Crystal record: YZn2 (P-62m)

This crystal was derived from ScZn2 (P-62m) by replacing Sc by Y.

Method
r2SCAN: meta-GGA DFT (our DFT code), gave the structure
HSE06: hybrid DFT (our DFT code), relaxed for itself

Computing times, on virtual CPUs of a shared AMD EPYC server
Method | k-points | One run
r2SCAN (our DFT code) | 6×6×10 | 85 s on 1 CPU
SCAN+rVV10 (VASP) | 6×6×10 | not given
r2SCAN+SOC (our DFT code) | 6×6×10 | 92 s on 2 CPUs
HSE06 (our DFT code) | 6×6×10 | 87 s on 8 CPUs
One run is the wall time to compute the 9-atom cell from scratch, at fixed geometry with those k-points, plus any analysis of its bands, orbitals and charges, which differs between methods.

The cell's proportions changed by 24% as it relaxed. The resistivity is only the part that phonons cause in a perfect, ordered crystal, by the Boltzmann equation with harmonic phonons and no thermal expansion. In tests, half of 74 compounds measured 1.1 to 2 times r2SCAN's value, or 1.2 to 2.1 times PBEsol's, in part from their defects. A quarter measured more, carbides often several times as much, and a few about a third less than was computed. With a mean free path under about 3 nm a real metal's resistivity begins to saturate. That is left out, and may be why PBEsol puts titanium's and vanadium's about 25% high. Vanadium's is 60% high in r2SCAN, which makes its coupling too strong. The mean over directions is the inverse of the mean conductivity, and is near a polycrystal's value. HSE06 tends to make a metal's bands too wide and its moments too large, so a GGA is often nearer to measurement.

Structure
The crystal is hexagonal (P-62m). Its primitive cell in extended XYZ format, in Å:
9
Lattice="6.9509 0 0 -3.4754 6.0196 0 0 0 4.2179" pbc="T T T"
Y -2.024 3.505 0
Y 4.047 0 0
Y 1.452 2.515 0
Zn 0 0 0
Zn 3.475 2.007 2.109
Zn 0 4.013 2.109
Zn -0.813 1.408 2.109
Zn 1.626 0 2.109
Zn 2.663 4.612 2.109

Stability
At 0 K, r2SCAN finds no imaginary vibration in a supercell of 144 atoms.

Properties
Method | Formation energy (eV/atom) | Volume per atom (Å³) | Resistivity from phonons at 300 K (mean over directions), in μΩ cm
r2SCAN | −0.411 | 19.61 | 69.1
HSE06 | −0.395 | 20.31 | n/a

It has no band gap in r2SCAN, and the states at the Fermi level are mainly Y d and Zn p. It has none in HSE06 either. Local-orbital LDA in the program SIESTA disagrees on the volume per atom, giving 17.78 Å³.